Relaxed structures: Sc4InN5

Films of Sc4InN5 with (110) faces were cut to different thicknesses. Each has the bulk's composition, and bare surfaces. Indices refer to the conventional cell of the ordered crystal (I4/mmm). On the cubic axes of the simpler crystal in which Sc and In aren't told apart, (110) is of the type {100}. The in-plane lattice was held at the bulk's, and all atoms relaxed.

Sc4InN5 (I4/mmm), relaxed in r2SCAN:
{"group": "I4/mmm", "cell": {"a": 3.2, "c": 22.741}, "sites": [["In", "2a", 0, 0, 0], ["N", "2b", 0, 0, 0.5], ["N", "4e", 0, 0, 0.1035], ["N", "4e", 0, 0, 0.2995], ["Sc", "4e", 0, 0, 0.2008], ["Sc", "4e", 0, 0, 0.3982]]}

Sc4InN5 (I4/mmm), relaxed in r2SCAN+D3(BJ)-ATM:
{"group": "I4/mmm", "cell": {"a": 3.193, "c": 22.681}, "sites": [["In", "2a", 0, 0, 0], ["N", "2b", 0, 0, 0.5], ["N", "4e", 0, 0, 0.1035], ["N", "4e", 0, 0, 0.2995], ["Sc", "4e", 0, 0, 0.2008], ["Sc", "4e", 0, 0, 0.3983]]}

The (110) surface of Sc4InN5 (I4/mmm), 4.5 Å film, relaxed in r2SCAN:
20
Lattice="4.5261 0 0 -2.2631 11.3709 0 0 0 15.2726" pbc="T T F"
N 0 0 6.442
In 2.263 0 6.5
Sc 0 2.283 6.569
N 2.263 2.339 6.589
N 0 4.554 6.577
Sc 2.263 4.561 6.577
Sc 0 6.81 6.577
N 2.263 6.817 6.577
N 0 9.032 6.589
Sc 2.263 9.088 6.569
N 0 2.339 8.684
Sc 2.263 2.283 8.704
Sc 0 4.561 8.695
N 2.263 4.554 8.696
N 0 6.817 8.696
Sc 2.263 6.81 8.695
N 2.263 9.032 8.684
Sc 0 9.088 8.704
In 0 0 8.773
N 2.263 0 8.83

The (110) surface of Sc4InN5 (I4/mmm), 4.5 Å film, relaxed in PBE:
20
Lattice="4.5454 0 0 -2.2727 11.4364 0 0 0 15.2726" pbc="T T F"
N 0 0 6.43
In 2.273 0 6.486
Sc 0 2.307 6.572
N 2.273 2.372 6.586
N 0 4.584 6.571
Sc 2.273 4.592 6.576
Sc 0 6.845 6.576
N 2.273 6.853 6.571
N 0 9.065 6.586
Sc 2.273 9.129 6.572
Sc 2.273 2.307 8.701
N 0 2.372 8.687
Sc 0 4.592 8.696
N 2.273 4.584 8.702
Sc 2.273 6.845 8.696
N 0 6.853 8.702
Sc 0 9.129 8.701
N 2.273 9.065 8.687
In 0 0 8.787
N 2.273 0 8.843

The (110) surface of Sc4InN5 (I4/mmm), 4.5 Å film, relaxed in r2SCAN+D3(BJ)-ATM:
20
Lattice="4.5152 0 0 -2.2576 11.3412 0 0 0 15.2726" pbc="T T F"
N 0 0 6.44
In 2.258 0 6.499
Sc 0 2.277 6.568
N 2.258 2.332 6.588
N 0 4.542 6.576
Sc 2.258 4.549 6.576
Sc 0 6.793 6.576
N 2.258 6.799 6.576
N 0 9.009 6.588
Sc 2.258 9.064 6.568
N 0 2.332 8.684
Sc 2.258 2.277 8.705
Sc 0 4.549 8.697
N 2.258 4.542 8.697
N 0 6.799 8.697
Sc 2.258 6.793 8.697
N 2.258 9.009 8.684
Sc 0 9.064 8.705
In 0 0 8.774
N 2.258 0 8.832

The (110) surface of Sc4InN5 (I4/mmm), 6.8 Å film, relaxed in r2SCAN:
30
Lattice="4.5261 0 0 -2.2631 11.3709 0 0 0 17.5452" pbc="T T F"
N 0 0 6.458
In 2.263 0 6.455
Sc 0 2.321 6.582
N 2.263 2.357 6.57
N 0 4.551 6.576
Sc 2.263 4.561 6.597
Sc 0 6.81 6.597
N 2.263 6.82 6.576
N 0 9.014 6.57
Sc 2.263 9.05 6.582
In 0 0 8.773
N 2.263 0 8.773
N 0 2.34 8.773
Sc 2.263 2.253 8.773
Sc 0 4.56 8.773
N 2.263 4.559 8.773
N 0 6.812 8.773
Sc 2.263 6.811 8.773
N 2.263 9.031 8.773
Sc 0 9.118 8.773
Sc 2.263 4.561 10.949
Sc 0 6.81 10.949
Sc 0 2.321 10.963
N 2.263 2.357 10.975
N 0 4.551 10.969
N 2.263 6.82 10.969
N 0 9.014 10.975
Sc 2.263 9.05 10.963
N 0 0 11.087
In 2.263 0 11.09

The (110) surface of Sc4InN5 (I4/mmm), 6.8 Å film, relaxed in r2SCAN+D3(BJ)-ATM:
30
Lattice="4.5152 0 0 -2.2576 11.3412 0 0 0 17.5452" pbc="T T F"
N 0 0 6.457
In 2.258 0 6.457
Sc 0 2.312 6.582
N 2.258 2.349 6.571
N 0 4.539 6.577
Sc 2.258 4.549 6.598
Sc 0 6.793 6.598
N 2.258 6.802 6.577
N 0 8.992 6.571
Sc 2.258 9.029 6.582
In 0 0 8.773
N 2.258 0 8.773
Sc 2.258 2.247 8.773
N 0 2.333 8.773
Sc 0 4.548 8.773
N 2.258 4.546 8.773
N 0 6.795 8.773
Sc 2.258 6.793 8.773
N 2.258 9.009 8.773
Sc 0 9.094 8.773
Sc 2.258 4.549 10.948
Sc 0 6.793 10.948
Sc 0 2.312 10.963
N 2.258 2.349 10.974
N 0 4.539 10.968
N 2.258 6.802 10.968
N 0 8.992 10.974
Sc 2.258 9.029 10.963
N 0 0 11.089
In 2.258 0 11.088

The (110) surface of Sc4InN5 (I4/mmm), 9.1 Å film, relaxed in r2SCAN:
40
Lattice="4.5261 0 0 -2.2631 11.3709 0 0 0 19.8179" pbc="T T F"
N 0 0 6.437
In 2.263 0 6.449
Sc 0 2.331 6.586
N 2.263 2.354 6.588
N 0 4.556 6.589
Sc 2.263 4.569 6.608
Sc 0 6.802 6.608
N 2.263 6.815 6.589
N 0 9.016 6.588
Sc 2.263 9.04 6.586
In 0 0 8.734
N 2.263 0 8.785
N 0 2.345 8.757
Sc 2.263 2.269 8.771
Sc 0 4.556 8.791
N 2.263 4.556 8.774
N 0 6.815 8.774
Sc 2.263 6.815 8.791
N 2.263 9.026 8.757
Sc 0 9.101 8.771
N 0 0 11.033
Sc 0 2.269 11.047
N 0 4.556 11.044
Sc 2.263 4.556 11.027
Sc 0 6.815 11.027
N 2.263 6.815 11.044
Sc 2.263 9.101 11.047
In 2.263 0 11.084
N 2.263 2.345 11.061
N 0 9.026 11.061
Sc 2.263 2.331 13.232
N 0 2.354 13.23
Sc 0 4.569 13.21
N 2.263 4.556 13.228
N 0 6.815 13.228
Sc 2.263 6.802 13.21
Sc 0 9.04 13.232
N 2.263 9.016 13.23
In 0 0 13.369
N 2.263 0 13.381

The (110) surface of Sc4InN5 (I4/mmm), 9.1 Å film, relaxed in r2SCAN+D3(BJ)-ATM:
40
Lattice="4.5152 0 0 -2.2576 11.3412 0 0 0 19.8179" pbc="T T F"
N 0 0 6.439
In 2.258 0 6.453
Sc 0 2.323 6.589
N 2.258 2.347 6.591
N 0 4.544 6.593
Sc 2.258 4.556 6.611
Sc 0 6.785 6.611
N 2.258 6.797 6.593
N 0 8.994 6.591
Sc 2.258 9.018 6.589
In 0 0 8.736
N 2.258 0 8.787
N 0 2.338 8.76
Sc 2.258 2.263 8.775
Sc 0 4.544 8.794
N 2.258 4.544 8.777
N 0 6.797 8.777
Sc 2.258 6.797 8.794
N 2.258 9.004 8.76
Sc 0 9.078 8.775
N 0 0 11.031
Sc 0 2.263 11.043
N 0 4.544 11.041
Sc 2.258 4.544 11.024
Sc 0 6.797 11.024
N 2.258 6.797 11.041
Sc 2.258 9.078 11.043
In 2.258 0 11.082
N 2.258 2.338 11.058
N 0 9.004 11.058
N 0 2.347 13.226
Sc 2.258 2.323 13.229
N 2.258 4.544 13.225
Sc 0 4.556 13.206
N 0 6.797 13.225
Sc 2.258 6.785 13.206
Sc 0 9.018 13.229
N 2.258 8.994 13.226
In 0 0 13.365
N 2.258 0 13.379
